Relaxed structures: Mg2SeTe

Films of Mg2SeTe with (11-20) faces were cut to different thicknesses. Each has the bulk's composition, and bare surfaces. Indices refer to the conventional cell of the ordered crystal (P3m1). The in-plane lattice was held at the bulk's, and all atoms relaxed.

Mg2SeTe (P3m1), relaxed in HSE06:
{"group": "P3m1", "cell": {"a": 4.399, "c": 7.138}, "sites": [["Mg", "1a", 0, 0, 0.9996], ["Mg", "1b", "1/3", "2/3", 0.4601], ["Se", "1b", "1/3", "2/3", 0.099], ["Te", "1a", 0, 0, 0.6067]]}

The (11-20) surface of Mg2SeTe (P3m1), 6.6 Å film, relaxed in HSE06:
12
Lattice="7.1377 0 0 0 7.6189 0 0 0 17.3868" pbc="T T F"
Te 2.805 4.003 6.225
Se 6.37 1.182 6.5
Mg 3.941 1.624 6.823
Mg 0.24 3.431 6.934
Te 2.716 0.015 8.693
Mg 3.682 4.989 8.693
Se 6.328 5.009 8.693
Mg 6.983 7.604 8.693
Mg 0.24 3.431 10.452
Mg 3.941 1.624 10.564
Se 6.37 1.182 10.887
Te 2.805 4.003 11.162

The (11-20) surface of Mg2SeTe (P3m1), 6.6 Å film, relaxed in PBEsol:
12
Lattice="7.1004 0 0 0 7.5982 0 0 0 17.3868" pbc="T T F"
Te 2.797 4.015 6.214
Se 6.344 1.158 6.484
Mg 3.924 1.638 6.842
Mg 0.248 3.405 6.949
Te 2.689 0.016 8.693
Mg 3.65 4.969 8.693
Se 6.291 4.992 8.693
Mg 6.923 7.584 8.693
Mg 0.248 3.405 10.437
Mg 3.924 1.638 10.545
Se 6.344 1.158 10.903
Te 2.797 4.015 11.173

The (11-20) surface of Mg2SeTe (P3m1), 6.6 Å film, relaxed in r2SCAN:
12
Lattice="7.1427 0 0 0 7.6144 0 0 0 17.3868" pbc="T T F"
Te 2.807 4 6.222
Se 6.373 1.184 6.506
Mg 3.943 1.617 6.817
Mg 0.238 3.434 6.93
Te 2.717 0.013 8.693
Mg 3.689 4.987 8.693
Se 6.333 5.008 8.693
Mg 6.992 7.596 8.693
Mg 0.238 3.434 10.457
Mg 3.943 1.617 10.57
Se 6.373 1.184 10.881
Te 2.807 4 11.164

The (11-20) surface of Mg2SeTe (P3m1), 8.8 Å film, relaxed in HSE06:
16
Lattice="7.1377 0 0 0 7.6189 0 0 0 19.5802" pbc="T T F"
Te 2.808 3.964 6.11
Se 6.382 1.222 6.548
Mg 3.97 1.676 6.961
Mg 0.333 3.41 7.095
Mg 3.735 5.042 8.473
Mg 7.027 7.578 8.643
Se 6.334 5.034 8.729
Te 2.735 0.009 8.77
Te 2.735 3.819 10.81
Se 6.334 1.225 10.851
Mg 7.027 3.769 10.937
Mg 3.735 1.233 11.107
Mg 0.333 7.219 12.485
Mg 3.97 5.485 12.62
Se 6.382 5.031 13.033
Te 2.808 0.154 13.47

The (11-20) surface of Mg2SeTe (P3m1), 8.8 Å film, relaxed in PBEsol:
16
Lattice="7.1004 0 0 0 7.5982 0 0 0 19.5802" pbc="T T F"
Te 2.798 3.964 6.096
Se 6.356 1.205 6.535
Mg 3.961 1.7 7.013
Mg 0.358 3.372 7.144
Mg 3.706 5.034 8.46
Mg 6.97 7.555 8.642
Se 6.296 5.018 8.739
Te 2.707 0.012 8.793
Se 6.296 1.219 10.841
Te 2.707 3.811 10.787
Mg 6.97 3.756 10.938
Mg 3.706 1.234 11.121
Mg 0.358 7.171 12.436
Mg 3.961 5.499 12.567
Se 6.356 5.004 13.045
Te 2.798 0.165 13.484

The (11-20) surface of Mg2SeTe (P3m1), 8.8 Å film, relaxed in r2SCAN:
16
Lattice="7.1427 0 0 0 7.6144 0 0 0 19.5802" pbc="T T F"
Te 2.811 3.964 6.108
Se 6.385 1.222 6.555
Mg 3.971 1.67 6.949
Mg 0.33 3.413 7.087
Mg 3.741 5.038 8.476
Mg 7.035 7.572 8.647
Se 6.339 5.032 8.727
Te 2.737 0.009 8.765
Te 2.737 3.816 10.815
Se 6.339 1.225 10.853
Mg 7.035 3.765 10.933
Mg 3.741 1.231 11.105
Mg 0.33 7.22 12.493
Mg 3.971 5.477 12.631
Se 6.385 5.029 13.025
Te 2.811 0.157 13.472

The (11-20) surface of Mg2SeTe (P3m1), 11.0 Å film, relaxed in HSE06:
20
Lattice="7.1377 0 0 0 7.6189 0 0 0 21.7735" pbc="T T F"
Te 2.833 3.996 6.134
Se 6.422 1.225 6.575
Mg 3.998 1.677 6.866
Mg 0.357 3.42 7.098
Mg 3.747 5.026 8.534
Te 2.741 7.615 8.625
Se 6.348 5.046 8.735
Mg 7.046 7.592 8.698
Mg 3.755 1.228 10.887
Se 6.344 1.242 10.887
Te 2.752 3.824 10.887
Mg 7.051 3.777 10.887
Se 6.348 5.046 13.039
Te 2.741 7.615 13.149
Mg 7.046 7.592 13.075
Mg 3.747 5.026 13.239
Mg 0.357 3.42 14.675
Mg 3.998 1.677 14.908
Se 6.422 1.225 15.199
Te 2.833 3.996 15.639

The (11-20) surface of Mg2SeTe (P3m1), 11.0 Å film, relaxed in PBEsol:
20
Lattice="7.1004 0 0 0 7.5982 0 0 0 21.7735" pbc="T T F"
Te 2.827 4.006 6.13
Se 6.404 1.202 6.566
Mg 3.993 1.7 6.903
Mg 0.385 3.382 7.144
Mg 3.717 5.011 8.539
Te 2.715 7.597 8.628
Se 6.311 5.03 8.737
Mg 6.99 7.569 8.706
Mg 3.722 1.224 10.887
Se 6.306 1.241 10.887
Te 2.724 3.818 10.887
Mg 6.993 3.77 10.887
Se 6.311 5.03 13.036
Te 2.715 7.597 13.146
Mg 6.99 7.569 13.068
Mg 3.717 5.011 13.234
Mg 0.385 3.382 14.629
Mg 3.993 1.7 14.871
Se 6.404 1.202 15.208
Te 2.827 4.006 15.644

The (11-20) surface of Mg2SeTe (P3m1), 11.0 Å film, relaxed in r2SCAN:
20
Lattice="7.1427 0 0 0 7.6144 0 0 0 21.7735" pbc="T T F"
Te 2.834 3.995 6.131
Se 6.423 1.227 6.583
Mg 3.997 1.671 6.86
Mg 0.354 3.424 7.094
Mg 3.753 5.022 8.534
Te 2.742 7.609 8.626
Se 6.353 5.045 8.736
Mg 7.054 7.586 8.701
Mg 3.762 1.227 10.887
Se 6.349 1.241 10.887
Te 2.755 3.822 10.887
Mg 7.06 3.774 10.887
Se 6.353 5.045 13.037
Te 2.742 7.609 13.148
Mg 7.054 7.586 13.072
Mg 3.753 5.022 13.24
Mg 0.354 3.424 14.68
Mg 3.997 1.671 14.914
Se 6.423 1.227 15.191
Te 2.834 3.995 15.642

The (11-20) surface of Mg2SeTe (P3m1), 13.2 Å film, relaxed in HSE06:
24
Lattice="7.1377 0 0 0 7.6189 0 0 0 23.9669" pbc="T T F"
Te 2.843 3.988 6.083
Se 6.435 1.244 6.611
Mg 4.008 1.694 6.898
Mg 0.392 3.433 7.128
Mg 3.779 5.045 8.456
Te 2.759 7.618 8.657
Mg 7.063 7.592 8.717
Se 6.366 5.051 8.762
Te 2.748 3.799 10.757
Mg 3.755 1.222 10.942
Se 6.342 1.251 10.905
Mg 7.067 3.778 10.935
Mg 3.755 5.032 13.025
Mg 7.067 7.588 13.032
Se 6.342 5.06 13.062
Te 2.748 7.608 13.21
Se 6.366 1.241 15.204
Mg 7.063 3.783 15.25
Te 2.759 3.808 15.31
Mg 3.779 1.235 15.511
Mg 0.392 7.242 16.839
Mg 4.008 5.503 17.069
Se 6.435 5.053 17.356
Te 2.843 0.179 17.884

The (11-20) surface of Mg2SeTe (P3m1), 13.2 Å film, relaxed in PBEsol:
24
Lattice="7.1004 0 0 0 7.5982 0 0 0 23.9669" pbc="T T F"
Te 2.839 3.991 6.074
Se 6.419 1.225 6.611
Mg 4.006 1.719 6.951
Mg 0.428 3.395 7.186
Mg 3.756 5.036 8.448
Te 2.736 0.001 8.675
Mg 7.01 7.568 8.729
Se 6.332 5.034 8.775
Te 2.719 3.787 10.738
Se 6.301 1.251 10.905
Mg 7.011 3.769 10.943
Mg 3.72 1.215 10.961
Mg 3.72 5.014 13.006
Mg 7.011 7.568 13.024
Se 6.301 5.05 13.062
Te 2.719 7.586 13.229
Se 6.332 1.235 15.192
Mg 7.01 3.769 15.237
Te 2.736 3.8 15.292
Mg 3.756 1.237 15.519
Mg 0.428 7.194 16.781
Mg 4.006 5.518 17.016
Se 6.419 5.024 17.356
Te 2.839 0.192 17.893

The (11-20) surface of Mg2SeTe (P3m1), 13.2 Å film, relaxed in r2SCAN:
24
Lattice="7.1427 0 0 0 7.6144 0 0 0 23.9669" pbc="T T F"
Te 2.845 3.988 6.081
Se 6.435 1.245 6.621
Mg 4.007 1.687 6.89
Mg 0.388 3.437 7.122
Mg 3.785 5.04 8.458
Te 2.76 7.611 8.656
Mg 7.07 7.586 8.723
Se 6.37 5.049 8.763
Te 2.751 3.797 10.761
Mg 3.763 1.222 10.94
Se 6.348 1.25 10.909
Mg 7.075 3.775 10.934
Mg 3.763 5.029 13.027
Mg 7.075 7.582 13.033
Se 6.348 5.057 13.058
Te 2.751 7.605 13.206
Se 6.37 1.242 15.204
Mg 7.07 3.779 15.244
Te 2.76 3.804 15.311
Mg 3.785 1.233 15.509
Mg 0.388 7.244 16.845
Mg 4.007 5.494 17.077
Se 6.435 5.053 17.346
Te 2.845 0.18 17.886
